Relaxed structures: La2PtSnO6

In La2PtSnO6, every La atom was replaced by Y or Bi. Each began in the structure of La2PtSnO6, and the atoms and the lattice relaxed within its symmetry.

Y2PtSnO6 (R-3), held on the lattice of La2PtSnO6, relaxed in PBEsol (VASP):
{"group": "R-3", "cell": {"a": 5.941, "c": 13.341}, "sites": [["O", "18f", 0.0258, 0.7306, 0.0931], ["Pt", "3b", 0, 0, 0.5], ["Sn", "3a", 0, 0, 0], ["Y", "6c", 0, 0, 0.2277]]}
